Relaxed structures: CrP2

The outermost plane of Cr on both faces of a (100) film of CrP2 was replaced by Mo or W. The film has 12 atoms in its cell. They relaxed, at the in-plane lattice that an earlier step gave it.

A (100) film of CrP2, about 7 Å thick, relaxed in PBEsol:
12
Lattice="7.0037 0 0 0 2.9727 0 0 0 18.6227" pbc="T T F"
P 0.926 1.486 6.649
P 3.905 0 6.769
Cr 6.249 0 6.971
Cr 2.763 1.486 8.173
P 5.111 1.486 8.25
P 0.866 0 8.616
P 3.112 0 10.007
Cr 1.216 1.486 10.45
P 5.872 1.486 10.373
Cr 4.733 0 11.652
P 0.074 0 11.854
P 3.053 1.486 11.974

A (100) film of CrP2, about 7 Å thick, relaxed in r2SCAN:
12
Lattice="7.0037 0 0 0 2.9727 0 0 0 18.6227" pbc="T T F"
P 0.928 1.486 6.622
P 3.917 0 6.758
Cr 6.255 0 6.959
Cr 2.765 1.486 8.167
P 5.119 1.486 8.239
P 0.893 0 8.594
P 3.086 0 10.028
P 5.863 1.486 10.384
Cr 1.214 1.486 10.456
Cr 4.728 0 11.664
P 0.062 0 11.864
P 3.051 1.486 12.001

A (100) film of CrP2, about 7 Å thick, with Mo for the outermost Cr, relaxed in PBEsol:
12
Lattice="7.0037 0 0 0 2.9727 0 0 0 18.3259" pbc="T T F"
P 1.112 1.486 6.378
P 3.798 0 6.602
Mo 6.26 0 6.657
Cr 2.775 1.486 8.07
P 5.09 1.486 8.103
P 0.911 0 8.406
P 3.068 0 9.92
P 5.893 1.486 10.223
Cr 1.203 1.486 10.256
P 0.181 0 11.724
Mo 4.722 0 11.669
P 2.867 1.486 11.948

A (100) film of CrP2, about 7 Å thick, with Mo for the outermost Cr, relaxed in r2SCAN:
12
Lattice="7.0037 0 0 0 2.9727 0 0 0 18.3259" pbc="T T F"
P 1.114 1.486 6.352
P 3.81 0 6.596
Mo 6.267 0 6.644
Cr 2.78 1.486 8.063
P 5.099 1.486 8.094
P 0.932 0 8.388
P 3.047 0 9.938
P 5.883 1.486 10.232
Cr 1.199 1.486 10.263
P 0.169 0 11.73
Mo 4.715 0 11.682
P 2.864 1.486 11.974

A (100) film of CrP2, about 7 Å thick, with W for the outermost Cr, relaxed in PBEsol:
12
Lattice="7.0037 0 0 0 2.9727 0 0 0 18.3259" pbc="T T F"
P 1.115 1.486 6.327
P 3.797 0 6.576
W 6.26 0 6.665
Cr 2.772 1.486 8.057
P 5.071 1.486 8.112
P 0.917 0 8.418
P 3.061 0 9.908
P 5.911 1.486 10.214
Cr 1.207 1.486 10.269
P 0.182 0 11.75
W 4.722 0 11.661
P 2.864 1.486 11.999

A (100) film of CrP2, about 7 Å thick, with W for the outermost Cr, relaxed in r2SCAN:
12
Lattice="7.0037 0 0 0 2.9727 0 0 0 18.3259" pbc="T T F"
P 1.114 1.486 6.288
P 3.813 0 6.571
W 6.27 0 6.655
Cr 2.778 1.486 8.049
P 5.083 1.486 8.103
P 0.937 0 8.402
P 3.042 0 9.924
P 5.9 1.486 10.223
Cr 1.201 1.486 10.277
W 4.713 0 11.671
P 0.166 0 11.755
P 2.865 1.486 12.038
